Relaxed structures: In4Ga3AlN8

In In4Ga3AlN8, one Ga atom in 6 (site 3 of 3) was replaced by Cd or Sn. All runs used one cell of 32 atoms, in which the atoms and the lattice relaxed.

Cd substituting for Ga (site 3 of 3) in In4Ga3AlN8 (Pm), 1 in 6, spin-polarized, relaxed in PBE (VASP):
32
Lattice="6.7737 0 0 0 0.511 8.1074 -3.3868 -8.1188 -0.0066" pbc="T T T"
N 3.387 -1.169 0.038
Ga 0 -7.454 0.798
Ga 3.387 -7.418 0.774
N 1.865 -3.845 1.326
N 4.909 -3.845 1.326
Cd 0 -2.595 1.409
Ga 3.387 -2.576 1.443
N -1.691 -7.161 1.884
N 1.691 -7.161 1.884
Ga -1.728 -5.297 2.651
Ga 1.728 -5.297 2.651
N 3.387 -1.442 3.092
N 0 -1.295 3.257
Al 1.702 -0.399 3.301
Al 5.072 -0.399 3.301
N 3.387 -5.059 3.737
N 0 -4.989 3.654
In 3.387 -3.056 4.602
In 0 -3.004 4.599
N -1.645 -7.73 5.022
N 1.645 -7.73 5.022
In 0 -6.398 5.326
In 3.387 -6.516 5.351
N 1.695 -2.885 5.924
N 5.079 -2.885 5.924
In 1.72 -0.904 6.778
In 5.054 -0.904 6.778
N 3.387 -5.649 7.342
N 0 -5.644 7.386
In -1.71 -4.324 7.528
In 1.71 -4.324 7.528
N 0 -0.49 7.971

Sn substituting for Ga (site 3 of 3) in In4Ga3AlN8 (Pm), 1 in 6, relaxed in PBE (VASP):
32
Lattice="6.7907 0 0 0 0.4954 8.1465 -3.3953 -8.0875 0.0069" pbc="T T T"
N 3.395 -1.153 0.031
Ga 0 -7.417 0.807
Ga 3.395 -7.387 0.814
N 1.782 -3.748 1.344
N 5.009 -3.748 1.344
Sn 0 -2.594 1.439
Ga 3.395 -2.534 1.443
N -1.698 -7.135 1.911
N 1.698 -7.135 1.911
Ga -1.716 -5.279 2.689
Ga 1.716 -5.279 2.689
N 3.395 -1.424 3.1
N 0 -1.387 3.17
Al 1.723 -0.393 3.314
Al 5.068 -0.393 3.314
N 0 -4.979 3.675
N 3.395 -5.021 3.717
In 3.395 -3.035 4.627
In 0 -3.035 4.692
N -1.682 -7.724 5.051
N 1.682 -7.724 5.051
In 3.395 -6.454 5.371
In 0 -6.409 5.361
N 1.713 -2.884 5.961
N 5.078 -2.884 5.961
In 1.729 -0.905 6.808
In 5.062 -0.905 6.808
N 3.395 -5.666 7.419
N 0 -5.649 7.43
In -1.712 -4.339 7.552
In 1.712 -4.339 7.552
N 0 -0.603 8.108
